Crystal record: CsKRbIrH6 (F-43m)

This crystal was built from Cs2RbIrH6 (Fm-3m) by replacing 50% of the Cs by K in an ordered pattern.

Method
The geometry is from r2SCAN (our DFT code, 500 eV cutoff) under symmetry constraints. Single-point runs followed with the hybrid HSE06 (our DFT code). Values from PBEsol (our DFT code) follow a separate relaxation.

Computing times, on virtual CPUs of a shared Intel Xeon server
Method | k-points | One run
r2SCAN (our DFT code) | 5×5×5 | 61 s on 1 CPU
PBEsol (our DFT code) | 5×5×5 | 34 s on 1 CPU
r2SCAN+D3(BJ)-ATM (our DFT code) | 5×5×5 | 2.7 min on 1 CPU
DD-RSH-CAM (VASP) | 3×3×3 | not given
HSE06 (our DFT code) | 3×3×3 | 42 s on 1 CPU
RPA@r2SCAN (VASP) | n/a | not given
One run is the wall time to compute the 10-atom cell from scratch, at fixed geometry with those k-points, plus any analysis of its bands, orbitals and charges, which differs between methods. One run of DD-RSH-CAM (VASP) leaves out the run for its permittivity. The RPA's time for a cell covers about twenty starts of its program, on the primitive cell and several k-meshes, which count as one run.

Spin-orbit coupling is left out of the properties listed below, though the crystal holds Ir.

Properties
Band gap (eV): r2SCAN gives 3.48, HSE06 gives 4.40, PBEsol gives 3.04
Formation energy (eV/atom): r2SCAN gives −0.436, PBEsol gives −0.384
Volume per atom (Å³): r2SCAN gives 16.73, PBEsol gives 16.23
Mean static permittivity: r2SCAN gives 8.6, PBEsol gives 9.4
Bulk modulus (GPa): PBEsol gives 26
Harmonic-mean electron mass (m_e): r2SCAN gives 0.643, PBEsol gives 0.624

In r2SCAN the gap is nearly direct; the valence edge is mainly Ir d. The hybrid DD-RSH-CAM in the program VASP disagrees on the band gap, giving 6.24 eV.

Stability
At 0 K, r2SCAN finds no imaginary vibration at the zone centre. The RPA's numerical error is about 5 meV per atom in a crystal with a clear gap and 15 in one without, or at times three times that, so it doesn't resolve smaller differences. In RPA@r2SCAN (VASP), at the r2SCAN geometry, this crystal's formation energy from the elements is −0.369 eV/atom.

Structure
data_CsKRbIrH6
_symmetry_space_group_name_H-M 'F-43m'
_symmetry_Int_Tables_number 216
_cell_length_a 8.746
_cell_length_b 8.746
_cell_length_c 8.746
_cell_angle_alpha 90
_cell_angle_beta 90
_cell_angle_gamma 90
loop_
_atom_site_label
_atom_site_fract_x
_atom_site_fract_y
_atom_site_fract_z
H1 0 0 0.3083
Rb1 0 0 0
K1 0.25 0.25 0.75
Cs1 0.25 0.25 0.25
Ir1 0 0 0.5

Rb has 6 H at 2.70 Å.